Relaxed structures: Ge2SSe

In Ge2SSe, every Ge atom was replaced by Cd, Sn or Pb. Each began in the structure of Ge2SSe, and the atoms and the lattice relaxed within its symmetry.

Ge2SSe (R-3m), unstable to distortion according to a learned potential, relaxed in r2SCAN (VASP):
{"group": "R-3m", "cell": {"a": 3.893, "c": 19.053}, "sites": [["Ge", "6c", 0, 0, 0.2534], ["S", "3a", 0, 0, 0], ["Se", "3b", 0, 0, 0.5]]}

Sn2SSe (R-3m), relaxed in r2SCAN (VASP):
{"group": "R-3m", "cell": {"a": 4.184, "c": 20.472}, "sites": [["S", "3a", 0, 0, 0], ["Se", "3b", 0, 0, 0.5], ["Sn", "6c", 0, 0, 0.2533]]}

Sn2SSe (R-3m), held on the lattice of Ge2SSe, relaxed in r2SCAN (VASP):
{"group": "R-3m", "cell": {"a": 3.894, "c": 19.05}, "sites": [["S", "3a", 0, 0, 0], ["Se", "3b", 0, 0, 0.5], ["Sn", "6c", 0, 0, 0.2539]]}
